Relaxed structures: Ba2Al8SeS13

A second Se atom was put on S sites at different distances from the first, in Se-doped BaAl4S7. All runs used one cell of 24 atoms, in which the atoms and the lattice relaxed.

Ba2Al8SeS13 (P1), relaxed in HSE06:
24
Lattice="-0.0071 0.0112 -5.9435 0.0024 -6.264 0.0119 -15.0156 0.0059 -0.0178" pbc="T T T"
Al -11.179 -5.105 -5.495
Al -3.8 -5.105 -5.522
Al -5.717 -2.055 -5.421
Al -9.289 -2.043 -5.419
S -11.287 -5.197 -3.19
S -3.726 -5.222 -3.213
S -9.307 -1.866 -3.184
S -5.71 -1.898 -3.185
S -0.021 -5.354 -3.128
S -1.766 -2.057 -3.056
S -13.259 -2.016 -3.073
Ba -7.487 -5.304 -3.037
Al -3.726 -1.155 -2.559
Al -11.295 -1.133 -2.552
Al -13.242 -4.179 -2.517
Al -1.805 -4.206 -2.448
S -3.79 -1.05 -0.25
S -1.814 -4.369 -0.212
Se -13.286 -4.314 -0.151
S -11.201 -1.041 -0.244
S -9.22 -4.209 -0.061
S -5.749 -4.215 -0.08
Ba -0.045 -0.992 -0.073
S -7.491 -0.909 -0.148

Ba2Al8SeS13 (P1), relaxed in PBEsol:
24
Lattice="-0.0058 0.0092 -5.8544 0.0036 -6.1953 0.0098 -14.7827 0.0087 -0.0146" pbc="T T T"
Al -11.001 -5.041 -5.418
Al -3.738 -5.042 -5.438
Al -9.14 -2.026 -5.342
Al -5.631 -2.037 -5.343
S -0.022 -5.359 -3.095
S -11.039 -5.108 -3.106
S -3.74 -5.134 -3.125
S -13.1 -1.965 -3.061
S -9.116 -1.884 -3.097
S -5.668 -1.914 -3.098
Ba -7.37 -5.232 -3.043
S -1.694 -2.013 -3.047
Al -13.037 -4.127 -2.487
Al -3.67 -1.152 -2.518
Al -11.117 -1.129 -2.513
Al -1.774 -4.156 -2.413
S -1.741 -4.282 -0.169
S -11.1 -1.06 -0.2
S -3.659 -1.069 -0.206
S -7.374 -0.838 -0.165
Se -13.119 -4.229 -0.113
S -9.027 -4.184 -0.099
S -5.703 -4.19 -0.117
Ba -0.043 -0.986 -0.127

Ba2Al8SeS13 (P1), relaxed in r2SCAN:
24
Lattice="-0.0069 0.0102 -5.9506 0.0033 -6.2604 0.0108 -14.9704 0.008 -0.0176" pbc="T T T"
Al -11.146 -5.103 -5.497
Al -3.785 -5.101 -5.521
Al -5.701 -2.057 -5.426
Al -9.259 -2.045 -5.424
S -11.238 -5.188 -3.191
S -3.729 -5.214 -3.211
S -9.273 -1.885 -3.185
S -5.698 -1.915 -3.186
S -0.021 -5.353 -3.136
S -1.763 -2.057 -3.071
S -13.217 -2.012 -3.087
Ba -7.465 -5.283 -3.047
Al -3.72 -1.155 -2.554
Al -13.201 -4.172 -2.517
Al -11.255 -1.133 -2.548
Al -1.799 -4.201 -2.449
Se -13.244 -4.295 -0.151
S -1.807 -4.346 -0.211
S -3.766 -1.053 -0.243
S -11.18 -1.045 -0.239
S -7.468 -0.906 -0.155
S -9.192 -4.205 -0.075
S -5.73 -4.211 -0.093
Ba -0.045 -1.003 -0.08

BaAl4SeS6 (Pm), close pair, relaxed in HSE06:
{"group": "Pm", "cell": {"a": 5.973, "b": 15.104, "c": 6.268, "beta": 90.44}, "sites": [["Al", "2c", 0.4236, 0.1191, 0.6685], ["Al", "2c", 0.4283, 0.2481, 0.1826], ["Al", "2c", 0.9111, 0.3813, 0.3309], ["Al", "2c", 0.9247, 0.2564, 0.819], ["Ba", "1a", 0.0067, 0, 0.16], ["Ba", "1b", 0.5111, 0.5, 0.8564], ["S", "1a", 0.5321, 0, 0.8526], ["S", "1b", 0.0229, 0.5, 0.149], ["S", "2c", 0.01, 0.3855, 0.675], ["S", "2c", 0.0413, 0.2545, 0.1684], ["S", "2c", 0.5158, 0.118, 0.3236], ["S", "2c", 0.5363, 0.3796, 0.3006], ["S", "2c", 0.5384, 0.2484, 0.8323], ["Se", "2c", 0.0273, 0.1171, 0.6901]]}

BaAl4SeS6 (Pm), close pair, relaxed in PBEsol:
{"group": "Pm", "cell": {"a": 5.877, "b": 14.857, "c": 6.202, "beta": 90.39}, "sites": [["Al", "2c", 0.4246, 0.3809, 0.6687], ["Al", "2c", 0.4283, 0.2516, 0.1848], ["Al", "2c", 0.9116, 0.1183, 0.331], ["Al", "2c", 0.9253, 0.2433, 0.8179], ["Ba", "1a", 0.5189, 0, 0.848], ["Ba", "1b", 0.0222, 0.5, 0.1615], ["S", "1a", 0.0263, 0, 0.138], ["S", "1b", 0.5323, 0.5, 0.8652], ["S", "2c", 0.0162, 0.1111, 0.678], ["S", "2c", 0.0344, 0.2503, 0.1735], ["S", "2c", 0.5215, 0.3852, 0.3203], ["S", "2c", 0.5293, 0.117, 0.307], ["S", "2c", 0.5317, 0.2467, 0.8281], ["Se", "2c", 0.0205, 0.3857, 0.6843]]}

BaAl4SeS6 (Pm), close pair, relaxed in r2SCAN:
{"group": "Pm", "cell": {"a": 5.981, "b": 15.048, "c": 6.261, "beta": 90.44}, "sites": [["Al", "2c", 0.4232, 0.1194, 0.6689], ["Al", "2c", 0.4276, 0.2487, 0.1837], ["Al", "2c", 0.9109, 0.3814, 0.3305], ["Al", "2c", 0.9242, 0.2564, 0.8189], ["Ba", "1a", 0.0064, 0, 0.1645], ["Ba", "1b", 0.5068, 0.5, 0.846], ["S", "1a", 0.5321, 0, 0.8535], ["S", "1b", 0.0244, 0.5, 0.148], ["S", "2c", 0.0123, 0.3856, 0.6743], ["S", "2c", 0.041, 0.2538, 0.1687], ["S", "2c", 0.5174, 0.1182, 0.3242], ["S", "2c", 0.536, 0.3803, 0.3039], ["S", "2c", 0.5383, 0.2495, 0.8328], ["Se", "2c", 0.0275, 0.1172, 0.6879]]}

BaAl4SeS6 (P1), middle pair, relaxed in HSE06:
24
Lattice="0.0007 0.0037 -5.949 0.0217 -6.3032 0.0038 -15.1325 0.0519 0.0021" pbc="T T T"
Al -11.304 -5.134 -5.473
Al -3.793 -5.145 -5.533
Al -5.725 -2.082 -5.425
Al -9.34 -1.964 -5.398
S -3.73 -5.274 -3.223
S -11.42 -5.178 -3.174
S -5.715 -1.935 -3.186
S -9.397 -1.758 -3.17
Ba -7.424 -5.399 -3.084
S -0.031 -5.373 -3.136
S -1.781 -2.079 -3.055
S -13.366 -1.98 -3.051
Al -3.737 -1.171 -2.555
Al -13.364 -4.151 -2.505
Al -1.816 -4.232 -2.452
Al -11.405 -1.074 -2.531
S -1.818 -4.4 -0.216
S -11.298 -1.021 -0.221
S -3.812 -1.047 -0.247
Se -13.404 -4.31 -0.137
Se -9.212 -4.24 -0.07
S -5.737 -4.229 -0.098
Ba -0.064 -0.959 -0.079
S -7.498 -0.899 -0.131

BaAl4SeS6 (P1), middle pair, relaxed in PBEsol:
24
Lattice="0.0027 0.0015 -5.8605 0.0291 -6.2283 0.0016 -14.8879 0.07 0.0072" pbc="T T T"
Al -3.716 -5.073 -5.454
Al -11.114 -5.047 -5.395
Al -5.633 -2.054 -5.349
Al -9.183 -1.925 -5.318
S -0.029 -5.386 -3.104
Ba -7.28 -5.28 -3.065
S -3.734 -5.187 -3.141
S -11.159 -5.062 -3.088
S -5.676 -1.951 -3.101
S -1.708 -2.038 -3.051
S -9.196 -1.755 -3.081
S -13.199 -1.914 -3.032
Al -13.149 -4.086 -2.473
Al -3.681 -1.174 -2.519
Al -11.218 -1.05 -2.492
Al -1.777 -4.185 -2.419
S -1.731 -4.303 -0.175
S -3.675 -1.061 -0.208
S -11.187 -1.025 -0.177
S -7.368 -0.814 -0.151
Se -13.231 -4.211 -0.098
Se -9.011 -4.192 -0.104
S -5.677 -4.194 -0.137
Ba -0.061 -0.99 -0.122

BaAl4SeS6 (P1), middle pair, relaxed in r2SCAN:
24
Lattice="0.0015 0.0033 -5.958 0.0241 -6.2929 0.0035 -15.074 0.0577 0.0042" pbc="T T T"
Al -11.262 -5.118 -5.478
Al -3.769 -5.129 -5.538
Al -5.7 -2.071 -5.432
Al -9.302 -1.953 -5.404
S -3.727 -5.266 -3.227
S -11.36 -5.166 -3.178
S -5.704 -1.947 -3.19
S -9.349 -1.769 -3.173
S -0.031 -5.372 -3.147
Ba -7.392 -5.329 -3.068
S -1.776 -2.08 -3.073
S -13.312 -1.977 -3.064
Al -3.73 -1.174 -2.555
Al -1.809 -4.228 -2.454
Al -13.31 -4.145 -2.506
Al -11.353 -1.074 -2.531
S -1.803 -4.368 -0.216
S -11.266 -1.015 -0.22
S -3.783 -1.041 -0.246
Se -13.357 -4.289 -0.139
Se -9.179 -4.222 -0.083
S -5.71 -4.213 -0.112
S -7.466 -0.888 -0.14
Ba -0.064 -1.013 -0.047

BaAl4SeS6 (P1), far pair, relaxed in HSE06:
24
Lattice="-0.0025 0.0182 -5.9506 -0.0215 -6.3059 0.0192 -15.1215 -0.0512 -0.0062" pbc="T T T"
Al -11.269 -5.157 -5.485
Al -3.868 -5.18 -5.508
Al -9.376 -2.09 -5.416
Al -5.794 -2.096 -5.418
S -11.378 -5.273 -3.18
S -3.778 -5.255 -3.197
S -9.383 -1.913 -3.179
S -5.784 -1.899 -3.181
S -15.105 -5.433 -3.121
S -13.316 -2.071 -3.082
Se -1.712 -2.042 -3.073
Ba -7.592 -5.423 -3.049
Al -13.325 -4.23 -2.505
Al -11.365 -1.171 -2.547
Al -3.809 -1.142 -2.539
Al -1.819 -4.31 -2.427
S -1.866 -4.503 -0.198
S -11.285 -1.062 -0.238
S -3.883 -1.089 -0.236
Se -13.37 -4.344 -0.136
S -9.318 -4.264 -0.051
S -5.819 -4.273 -0.052
Ba -15.063 -0.975 -0.129
S -7.583 -0.963 -0.14

BaAl4SeS6 (P1), far pair, relaxed in PBEsol:
24
Lattice="0.0002 0.0178 -5.864 -0.0225 -6.2317 0.0188 -14.8669 -0.054 0.0005" pbc="T T T"
Al -11.077 -5.085 -5.408
Al -3.801 -5.118 -5.426
Al -9.209 -2.061 -5.337
Al -5.703 -2.074 -5.34
S -14.851 -5.44 -3.089
S -11.113 -5.182 -3.097
S -3.792 -5.17 -3.111
S -13.133 -2.025 -3.068
Se -1.643 -2.005 -3.064
S -9.169 -1.928 -3.093
S -5.745 -1.921 -3.094
Ba -7.456 -5.299 -3.035
Al -13.104 -4.183 -2.473
Al -11.164 -1.168 -2.51
Al -3.755 -1.15 -2.5
Al -1.79 -4.265 -2.39
S -1.79 -4.415 -0.153
S -11.166 -1.078 -0.196
S -3.746 -1.117 -0.192
Ba -14.799 -0.999 -0.153
S -7.455 -0.881 -0.156
Se -13.196 -4.263 -0.097
S -9.113 -4.231 -0.086
S -5.77 -4.248 -0.085

BaAl4SeS6 (P1), far pair, relaxed in r2SCAN:
24
Lattice="-0.0014 0.0185 -5.9597 -0.0177 -6.2952 0.0197 -15.0593 -0.0423 -0.0035" pbc="T T T"
Al -3.843 -5.163 -5.512
Al -11.22 -5.141 -5.49
Al -9.332 -2.075 -5.421
Al -5.769 -2.084 -5.423
S -11.312 -5.259 -3.185
S -3.777 -5.248 -3.2
S -9.331 -1.922 -3.182
S -5.773 -1.915 -3.183
S -15.043 -5.421 -3.131
S -13.256 -2.066 -3.095
Se -1.712 -2.044 -3.089
Ba -7.551 -5.337 -3.015
Al -13.265 -4.221 -2.506
Al -11.308 -1.169 -2.547
Al -3.804 -1.148 -2.538
Al -1.812 -4.305 -2.428
S -1.849 -4.471 -0.196
S -11.247 -1.056 -0.237
S -3.853 -1.084 -0.234
Se -13.318 -4.324 -0.138
S -5.791 -4.256 -0.066
S -9.276 -4.246 -0.063
Ba -15.006 -1.009 -0.105
S -7.549 -0.947 -0.148

BaAl4S7 (P1), relaxed in HSE06:
24
Lattice="-0.0012 0.0007 -5.9152 -0.001 -6.2598 0.0007 -14.9823 -0.0022 -0.0029" pbc="T T T"
Al -11.2 -5.111 -5.495
Al -3.786 -5.107 -5.494
Al -9.282 -2.069 -5.394
Al -5.704 -2.066 -5.393
S -11.268 -5.213 -3.19
S -3.715 -5.209 -3.188
S -9.291 -1.9 -3.159
S -5.694 -1.897 -3.158
S -0.001 -5.342 -3.103
Ba -7.495 -5.342 -3.043
S -13.235 -2.049 -3.042
S -1.749 -2.046 -3.041
Al -11.275 -1.153 -2.538
Al -3.708 -1.15 -2.536
Al -13.193 -4.196 -2.438
Al -1.79 -4.193 -2.436
S -13.184 -4.364 -0.202
S -1.8 -4.361 -0.2
S -11.205 -1.053 -0.231
S -3.777 -1.049 -0.23
S -9.238 -4.217 -0.085
S -5.746 -4.214 -0.083
S -7.493 -0.92 -0.148
Ba -0.001 -0.912 -0.084

BaAl4S7 (P1), relaxed in PBEsol:
24
Lattice="-0.0002 0.0001 -5.8304 0.0002 -6.1901 0.0001 -14.7185 0.0006 -0.0004" pbc="T T T"
Al -11.007 -5.04 -5.417
Al -3.711 -5.04 -5.418
Al -9.112 -2.038 -5.318
Al -5.607 -2.039 -5.319
S 0 -5.358 -3.078
S -10.998 -5.124 -3.107
S -3.721 -5.125 -3.107
S -9.072 -1.91 -3.076
S -5.647 -1.913 -3.076
Ba -7.358 -5.232 -3.042
S -13.046 -2.007 -3.033
S -1.673 -2.007 -3.033
Al -11.071 -1.148 -2.503
Al -3.648 -1.15 -2.502
Al -12.966 -4.15 -2.403
Al -1.752 -4.151 -2.403
S -13.006 -4.279 -0.16
S -1.712 -4.278 -0.16
S -11.081 -1.064 -0.192
S -3.637 -1.066 -0.192
S -7.359 -0.831 -0.163
S -9.032 -4.182 -0.117
S -5.686 -4.182 -0.118
Ba 0 -0.961 -0.126

BaAl4S7 (P1), relaxed in r2SCAN:
24
Lattice="0.0015 0 -5.9215 0.0008 -6.253 -0.0001 -14.8987 0.0019 0.0037" pbc="T T T"
Al -11.14 -5.096 -5.491
Al -3.753 -5.096 -5.496
Al -9.227 -2.058 -5.394
Al -5.67 -2.057 -5.393
S -11.19 -5.206 -3.185
S -3.708 -5.205 -3.191
S -9.224 -1.912 -3.159
S -5.672 -1.912 -3.157
S 0.003 -5.351 -3.112
S -1.739 -2.054 -3.056
S -13.158 -2.05 -3.053
Ba -7.449 -5.273 -3.035
Al -11.203 -1.154 -2.533
Al -3.692 -1.154 -2.534
Al -13.119 -4.192 -2.431
Al -1.777 -4.196 -2.435
S -13.123 -4.34 -0.193
S -1.775 -4.34 -0.198
S -11.159 -1.044 -0.228
S -3.74 -1.047 -0.226
S -9.187 -4.2 -0.094
S -5.71 -4.199 -0.093
Ba -0.001 -0.979 -0.075
S -7.45 -0.901 -0.149
